Crystal record: Sn2ZrNbO6 (R3m)

Sn2ZrNbO6 was built from Pb2ZrTiO6 (R3m) by replacing Pb by Sn, then replacing Ti by Nb.

Structure relaxed by PBEsol in a DFT program. Relaxed separately: the machine-learned potential MACE-MPA-0 and r2SCAN.

Computing times, on virtual CPUs of a shared Intel Xeon (Granite Rapids) server
Method | k-points | One run
PBEsol | 7×7×7 | 1.7 min on 1 CPU
r2SCAN | 7×7×7 | 50 s on 1 CPU
MACE-MPA-0 | n/a | under 1 s on 1 CPU
One run is the wall time to compute the 10-atom cell from scratch, at fixed geometry with those k-points, plus any analysis of its bands, orbitals and charges, which differs between methods.

The density of states is a broadened average over interpolated bands, and can be 20% or more from the value at the Fermi level itself.

data_Sn2ZrNbO6
_symmetry_space_group_name_H-M 'R3m'
_symmetry_Int_Tables_number 160
_cell_length_a 5.78
_cell_length_b 5.78
_cell_length_c 14.501
_cell_angle_alpha 90
_cell_angle_beta 90
_cell_angle_gamma 120
loop_
_atom_site_label
_atom_site_fract_x
_atom_site_fract_y
_atom_site_fract_z
O1 0.1616 0.3232 0.0914
O2 0.0216 0.5108 0.2542
Nb1 0 0 0.4939
Zr1 0 0 0.9921
Sn1 0 0 0.2051
Sn2 0 0 0.7042

Property | Method and value
Formation energy (eV/atom) | PBEsol gives −2.219, MACE-MPA-0 gives −2.305, r2SCAN gives −2.313
Volume per atom (Å³) | PBEsol gives 13.99, MACE-MPA-0 gives 15.00, r2SCAN gives 14.23
Bulk modulus (GPa) | PBEsol gives 135, MACE-MPA-0 gives 94
Density of states at E_F (states/eV per atom) | PBEsol gives 0.43, r2SCAN gives 0.54
Shear modulus (GPa) | PBEsol gives 39, MACE-MPA-0 gives 26
Highest phonon at Γ (cm⁻¹) | PBEsol gives 729, MACE-MPA-0 gives 628

It has no band gap in PBEsol.

At 0 K, PBEsol finds no imaginary vibration at the zone centre.